Relaxed structures: SnSSe

In a sheet of SnSSe, every Sn atom was replaced by Ti, Ge or Zr. Each began in the structure of SnSSe, and the atoms and the in-plane lattice relaxed within its symmetry.

A sheet of GeSSe, relaxed in PBEsol (VASP):
3
Lattice="3.4774 0 0 -1.7387 3.0115 0 0 0 15.9024" pbc="T T F"
S 1.739 1.004 6.501
Ge 0 0 7.871
Se 0 2.008 9.409
